Relaxed structures: Mo4N3

The amount of O in Mo4N3 was varied, by putting it in place of one N atom (site 2 of 2) in cells of 35, 21 and 14 atoms. In each cell the atoms and the lattice relaxed.

Mo4N3 (Imm2), relaxed in PBEsol:
{"group": "Imm2", "cell": {"a": 2.84, "b": 7.049, "c": 7.453}, "sites": [["Mo", "2a", 0, 0, 0.3509], ["Mo", "2a", 0, 0, 0.9987], ["Mo", "4d", 0, 0.2038, 0.6721], ["N", "2b", 0, 0.5, 0.0626], ["N", "4d", 0, 0.3, 0.3872]]}

Mo4N3 (Imm2), relaxed in HSE06:
{"group": "Imm2", "cell": {"a": 2.841, "b": 7.047, "c": 7.425}, "sites": [["Mo", "2a", 0, 0, 0.6499], ["Mo", "2a", 0, 0, 0.9994], ["Mo", "4d", 0, 0.2035, 0.3275], ["N", "2b", 0, 0.5, 0.9376], ["N", "4d", 0, 0.3005, 0.6136]]}

O substituting for N (site 2 of 2) in Mo4N3 (Imm2), 6.67% O, relaxed in r2SCAN:
35
Lattice="0 7.1083 -0.0071 0 0.0075 -7.514 -7.1286 -3.5579 3.7606" pbc="T T T"
N -1.423 1.43 -6.671
N -1.427 5.692 -6.682
Mo -1.431 3.566 -6.407
Mo 0 1.444 -5.083
Mo -2.849 5.655 -5.053
Mo 0 5.659 -5.068
Mo -2.833 1.466 -5.045
N -4.268 0.006 -4.227
N -1.411 0.017 -4.223
Mo -1.484 3.619 -3.82
Mo -4.258 3.557 -3.748
N -5.706 -2.128 -2.91
N -5.702 2.134 -2.922
N -2.846 2.128 -2.891
N -2.865 4.998 -2.897
N 0 4.954 -2.93
O 0 2.072 -2.847
Mo -5.698 0.008 -2.646
Mo -2.848 0.006 -2.614
Mo 0 7.072 -2.615
Mo -4.295 -2.092 -1.284
Mo -4.28 2.097 -1.292
Mo -1.455 2.104 -1.279
Mo -1.428 4.996 -1.304
N 0 3.544 -0.49
N -5.717 3.567 -0.469
N -2.86 3.557 -0.474
Mo -5.645 0.061 -0.059
Mo -2.871 -0.001 0.012
Mo 0 7.084 -0.009
N -4.282 -1.429 0.87
N -4.263 1.44 0.864
Mo -4.28 3.557 1.139
Mo -5.673 -1.454 2.482
Mo -5.701 1.438 2.456

O substituting for N (site 2 of 2) in Mo4N3 (Imm2), 6.67% O, relaxed in PBEsol:
35
Lattice="0 7.0522 -0.0051 0 0.0053 -7.4703 -7.0971 -3.5288 3.7377" pbc="T T T"
Mo 0 7.042 -7.468
N -1.42 1.418 -6.635
N -1.422 5.645 -6.641
Mo -1.423 3.535 -6.37
Mo 0 1.43 -5.052
Mo -2.827 1.45 -5.016
Mo -2.837 5.613 -5.021
Mo 0 5.616 -5.036
N -4.25 0.005 -4.202
N -1.407 0.014 -4.2
Mo -1.456 3.575 -3.768
Mo -4.25 3.529 -3.719
N -5.677 -2.111 -2.898
N -5.675 2.116 -2.903
N -2.831 2.116 -2.882
N -2.848 4.95 -2.889
N 0 4.922 -2.91
O 0 2.074 -2.838
Mo -5.674 0.006 -2.632
Mo -2.835 0.005 -2.615
Mo 0 7.018 -2.616
Mo -4.27 -2.079 -1.278
Mo -4.261 2.084 -1.283
Mo -1.446 2.085 -1.266
Mo -1.421 4.958 -1.291
N -5.69 3.538 -0.468
N -2.847 3.528 -0.469
N 0 3.516 -0.48
Mo -5.642 0.046 -0.03
Mo -2.847 0 0.019
N -4.249 1.421 0.848
N -4.266 -1.413 0.856
Mo -4.263 3.528 1.118
Mo -5.676 1.429 2.446
Mo -5.651 -1.444 2.472

O substituting for N (site 2 of 2) in Mo4N3 (Imm2), 11.1% O, relaxed in r2SCAN:
21
Lattice="-4.2725 3.5677 -3.7814 4.2725 3.5677 -3.7814 4.2725 -3.5449 -3.7598" pbc="T T T"
Mo 4.272 3.585 -11.29
Mo 4.272 2.143 -8.856
Mo 1.457 2.106 -8.829
N 2.868 3.588 -8.015
N 4.272 1.399 -6.714
N 1.403 1.469 -6.671
N 1.431 5.711 -6.702
Mo 4.272 3.533 -6.393
Mo 1.415 3.586 -6.429
Mo 0 1.47 -5.075
Mo 2.845 1.47 -5.079
Mo 5.7 1.47 -5.079
Mo 2.816 -1.461 -5.048
N 4.272 0.013 -4.271
N 1.404 0.021 -4.234
Mo -1.514 3.633 -3.858
Mo 1.514 3.633 -3.858
N 2.87 -2.098 -2.89
N 2.842 2.144 -2.921
O 0 2.042 -2.843
Mo 2.858 0.018 -2.647

O substituting for N (site 2 of 2) in Mo4N3 (Imm2), 11.1% O, relaxed in PBEsol:
21
Lattice="-4.2564 3.5329 -3.749 4.2564 3.5329 -3.749 4.2564 -3.5212 -3.7378" pbc="T T T"
Mo 4.256 3.539 -11.21
Mo 1.446 2.083 -8.757
Mo 4.256 2.11 -8.792
N 2.855 3.547 -7.955
Mo 2.785 0.062 -7.523
Mo 5.728 0.062 -7.523
N 4.256 1.397 -6.655
N 1.431 5.656 -6.651
N 1.407 1.436 -6.639
Mo 1.415 3.545 -6.383
Mo 4.256 3.499 -6.361
Mo 2.81 -1.45 -5.008
Mo 0 1.441 -5.046
Mo 2.833 1.449 -5.035
Mo 5.68 1.449 -5.035
N 1.402 0.014 -4.206
N 4.256 0.006 -4.228
N 2.849 -2.097 -2.89
N 2.825 2.123 -2.902
O 0 2.053 -2.843
Mo 2.841 0.012 -2.634

O substituting for N (site 2 of 2) in Mo4N3 (Imm2), 11.1% O, relaxed in HSE06:
21
Lattice="-4.2475 3.5472 -3.754 4.2475 3.5472 -3.754 4.2475 -3.52 -3.7282" pbc="T T T"
Mo 4.247 3.57 -11.193
Mo 1.451 2.099 -8.764
Mo 4.247 2.138 -8.781
N 2.85 3.57 -7.953
N 4.247 1.373 -6.671
N 1.416 5.684 -6.653
N 1.388 1.466 -6.609
Mo 1.403 3.568 -6.384
Mo 4.247 3.514 -6.345
Mo 2.796 -1.448 -5.01
Mo 0 1.468 -5.027
Mo 2.829 1.462 -5.041
Mo 5.666 1.462 -5.041
N 1.398 0.023 -4.199
N 4.247 0.015 -4.245
Mo -1.533 3.621 -3.847
Mo 1.533 3.621 -3.847
N 2.86 -2.081 -2.855
N 2.831 2.137 -2.899
O 0 2.011 -2.812
Mo 2.845 0.021 -2.63

O substituting for N (site 2 of 2) in Mo4N3 (Imm2), 16.7% O, relaxed in r2SCAN:
14
Lattice="1.4274 3.5636 -3.7705 1.4283 -3.5542 -3.7612 -5.7132 0.0007 -0.0007" pbc="T T T"
Mo -2.883 -1.445 -5.054
Mo -2.85 1.428 -5.096
Mo -0.007 1.474 -5.06
Mo 0.027 -1.476 -5.034
N -1.441 0.011 -4.246
N 1.444 0.017 -4.226
Mo -1.319 -3.518 -3.786
Mo 1.322 -3.508 -3.807
N -2.855 -2.142 -2.936
N -0.006 -2.092 -2.895
O -2.858 2.103 -2.895
N -0.006 2.118 -2.896
Mo -2.855 -0.034 -2.628
Mo -0.002 0.017 -2.624

O substituting for N (site 2 of 2) in Mo4N3 (Imm2), 16.7% O, relaxed in PBEsol:
14
Lattice="1.4188 3.5344 -3.7519 1.4218 -3.5239 -3.7407 -5.6808 0.0024 0.0001" pbc="T T T"
Mo -2.837 1.425 -5.07
Mo 0.026 -1.457 -5.003
Mo -2.864 -1.431 -5.028
Mo -0.003 1.459 -5.03
N -1.43 0.012 -4.221
N 1.435 0.017 -4.206
Mo 1.352 -3.48 -3.772
Mo -1.349 -3.491 -3.747
N -2.835 -2.122 -2.917
N -0.008 -2.087 -2.892
O -2.837 2.085 -2.872
N -0.008 2.113 -2.891
Mo -2.838 -0.03 -2.626
Mo -0.001 0.017 -2.625

O substituting for N (site 2 of 2) in Mo4N3 (Imm2), 16.7% O, relaxed in HSE06:
14
Lattice="1.4218 3.537 -3.7314 1.4235 -3.5343 -3.7281 -5.69 0.0013 0.0001" pbc="T T T"
Mo 0.028 -1.467 -4.987
Mo -2.869 -1.437 -5.003
Mo -2.837 1.412 -5.039
Mo -0.006 1.46 -5.009
N -1.434 0.005 -4.205
N 1.438 0.011 -4.183
Mo -1.3 -3.497 -3.754
Mo 1.301 -3.487 -3.772
N -2.845 -2.138 -2.912
N -0.004 -2.081 -2.865
O -2.847 2.094 -2.874
N -0.003 2.101 -2.865
Mo -2.842 -0.034 -2.607
Mo -0.002 0.014 -2.598
